Monoclinic MoTiCN from first principles

MoTiCN was derived from VTiCN (P2/m; itself made from TiN by substitution) by replacing V by Mo.

Structure relaxed by PBEsol in a DFT program. Relaxed separately: the hybrid HSE06, the machine-learned potential PET-OMat-S and r2SCAN.

Computing times, on virtual CPUs of a shared Intel Xeon server
Method | k-points | One run
PBEsol | 8×13×8 | 94 s on 1 CPU
r2SCAN | 8×13×8 | 2.1 min on 1 CPU
HSE06 | 7×11×7 | 79 s on 6 CPUs
HISS | 7×11×7 | 2.1 min on 4 CPUs
PET-OMat-S | n/a | under 1 s on 1 CPU
One run is the wall time to compute the 8-atom cell from scratch, at fixed geometry with those k-points, plus any analysis of its bands, orbitals and charges, which differs between methods.

A machine-learned potential finds that this structure, once disturbed, distorts and gains at least 35 meV per atom. The formation energy's elemental references include diamond-cubic C. HSE06 tends to make a metal's bands too wide and its moments too large, so a GGA is often nearer to measurement. The density of states is a broadened average over interpolated bands, and can be 20% or more from the value at the Fermi level itself.

Property | PBEsol | HSE06 | PET-OMat-S | r2SCAN
Formation energy (eV/atom) | −0.837 | −0.756 | −0.739 | −0.841
Volume per atom (Å³) | 9.75 | 9.74 | 10.05 | 9.95
Bulk modulus (GPa) | 325 | n/a | 282 | n/a
Density of states at E_F (states/eV per atom) | 0.46 | 0.32 | n/a | 0.45
Shear modulus (GPa) | 190 | n/a | 152 | n/a
Debye temperature from elasticity (K) | 794 | n/a | 716 | n/a
Highest phonon at Γ (cm⁻¹) | 685 | n/a | 659 | n/a

It has no band gap in PBEsol, and the states at the Fermi level are mainly Mo d and Ti d. It has none in HSE06 or HISS either.

At 0 K, PBEsol finds it unstable, with imaginary vibration at the zone centre (down to 191i cm⁻¹).

The crystal is monoclinic (P2/m). Its primitive cell in POSCAR format:
MoTiCN
1.0
5.2189 0 -0.006
0 3.0131 0
-1.7452 0 4.9604
C N Ti Mo
2 2 2 2
Direct
0.2479 0.5 0.2444
0.7521 0.5 0.7556
0.2547 0 0.7613
0.7453 0 0.2387
0 0 0
0.5 0.5 0
0 0.5 0.5
0.5 0 0.5